Relaxed structures: LaZnAl

The amount of Y in LaZnAl was varied, by putting it in place of one La atom in cells of 24 and 12 atoms. In each cell the atoms and the lattice relaxed.

LaZnAl (P4/nmm), relaxed in r2SCAN:
{"group": "P4/nmm", "origin": 2, "cell": {"a": 4.378, "c": 7.363}, "sites": [["Al", "2a", 0.25, 0.75, 0], ["La", "2c", 0.25, 0.25, 0.6796], ["Zn", "2c", 0.25, 0.25, 0.2098]]}

LaZnAl (P4/nmm), relaxed in PBEsol:
{"group": "P4/nmm", "origin": 2, "cell": {"a": 4.266, "c": 7.382}, "sites": [["Al", "2a", 0.25, 0.75, 0], ["La", "2c", 0.25, 0.25, 0.665], ["Zn", "2c", 0.25, 0.25, 0.2132]]}

LaZnAl (P4/nmm), relaxed in r2SCAN+SOC:
{"group": "P4/nmm", "origin": 2, "cell": {"a": 4.386, "c": 7.334}, "sites": [["Al", "2a", 0.25, 0.75, 0], ["La", "2c", 0.25, 0.25, 0.6798], ["Zn", "2c", 0.25, 0.25, 0.2098]]}

LaZnAl (P4/nmm), relaxed in HSE06:
{"group": "P4/nmm", "origin": 2, "cell": {"a": 4.437, "c": 7.353}, "sites": [["Al", "2a", 0.25, 0.75, 0], ["La", "2c", 0.25, 0.25, 0.6855], ["Zn", "2c", 0.25, 0.25, 0.211]]}

Y substituting for La in LaZnAl (P4/nmm), 12.5% Y, relaxed in r2SCAN:
{"group": "I4mm", "cell": {"a": 8.623, "c": 14.963}, "sites": [["Al", "8d", 0, 0.2499, 0.9995], ["Al", "8d", 0, 0.2514, 0.5013], ["La", "2a", 0, 0, 0.664], ["La", "4b", 0, 0.5, 0.1638], ["La", "8c", 0.2475, 0.2475, 0.3373], ["Y", "2a", 0, 0, 0.1505], ["Zn", "2a", 0, 0, 0.3961], ["Zn", "2a", 0, 0, 0.8938], ["Zn", "4b", 0, 0.5, 0.3949], ["Zn", "8c", 0.247, 0.247, 0.1065]]}

Y substituting for La in LaZnAl (P4/nmm), 12.5% Y, relaxed in PBEsol:
{"group": "I4mm", "cell": {"a": 8.477, "c": 14.732}, "sites": [["Al", "8d", 0, 0.2476, 0.5006], ["Al", "8d", 0, 0.2518, 0.0002], ["La", "2a", 0, 0, 0.6741], ["La", "4b", 0, 0.5, 0.1706], ["La", "8c", 0.2497, 0.2497, 0.3309], ["Y", "2a", 0, 0, 0.1555], ["Zn", "2a", 0, 0, 0.3875], ["Zn", "2a", 0, 0, 0.8959], ["Zn", "4b", 0, 0.5, 0.3938], ["Zn", "8c", 0.2483, 0.2483, 0.1079]]}

Y substituting for La in LaZnAl (P4/nmm), 12.5% Y, relaxed in HSE06:
{"group": "I4mm", "cell": {"a": 8.678, "c": 15.118}, "sites": [["Al", "8d", 0, 0.2484, 0.9994], ["Al", "8d", 0, 0.2527, 0.5014], ["La", "2a", 0, 0, 0.6604], ["La", "4b", 0, 0.5, 0.1618], ["La", "8c", 0.2473, 0.2473, 0.3391], ["Y", "2a", 0, 0, 0.1517], ["Zn", "2a", 0, 0, 0.397], ["Zn", "2a", 0, 0, 0.8911], ["Zn", "4b", 0, 0.5, 0.394], ["Zn", "8c", 0.2465, 0.2465, 0.1072]]}

Y substituting for La in LaZnAl (P4/nmm), 25% Y, relaxed in r2SCAN (doubtful):
12
Lattice="-4.258 4.258 0 -4.258 -4.258 0 4.258 0 7.5126" pbc="T T T"
Al -2.129 -2.096 0.012
Al -4.225 0 0.012
Al -0.033 0 0.012
Al -2.129 2.096 0.012
Zn -4.258 -2.129 1.622
Zn -4.258 2.129 1.622
Y -6.387 0 2.31
La -2.129 0 2.574
La 0 -2.129 5.017
La 0 2.129 5.017
Zn 2.129 0 5.847
Zn -2.129 0 5.995

Y substituting for La in LaZnAl (P4/nmm), 25% Y, relaxed in PBEsol:
12
Lattice="-4.1872 4.1872 0 -4.1872 -4.1872 0 4.1872 0 7.4343" pbc="T T T"
Al -2.094 -2.063 0.011
Al -4.156 0 0.011
Al -0.031 0 0.011
Al -2.094 2.063 0.011
Zn -4.187 -2.094 1.625
Zn -4.187 2.094 1.625
Y -6.281 0 2.366
La -2.094 0 2.643
La 0 -2.094 4.89
La 0 2.094 4.89
Zn 2.094 0 5.744
Zn -2.094 0 5.912

Y substituting for La in LaZnAl (P4/nmm), 25% Y, relaxed in r2SCAN+SOC:
12
Lattice="-4.2605 4.2605 0 -4.2605 -4.2605 0 4.2605 0 7.5081" pbc="T T T"
Al -2.13 -2.097 0.012
Al -4.227 0 0.012
Al -0.034 0 0.012
Al -2.13 2.097 0.012
Zn -4.261 -2.13 1.621
Zn -4.261 2.13 1.621
Y -6.391 0 2.305
La -2.13 0 2.566
La 0 -2.13 5.019
La 0 2.13 5.019
Zn 2.13 0 5.842
Zn -2.13 0 5.992

Y substituting for La in LaZnAl (P4/nmm), 25% Y, relaxed in HSE06:
12
Lattice="-4.2735 4.2735 0 -4.2735 -4.2735 0 4.2735 0 7.63" pbc="T T T"
Al -2.137 -2.109 0.012
Al -4.245 0 0.012
Al -0.028 0 0.012
Al -2.137 2.109 0.012
Zn -4.274 -2.137 1.655
Zn -4.274 2.137 1.655
Y -6.41 0 2.35
La -2.137 0 2.572
La 0 -2.137 5.117
La 0 2.137 5.117
Zn 2.137 0 5.943
Zn -2.137 0 6.064
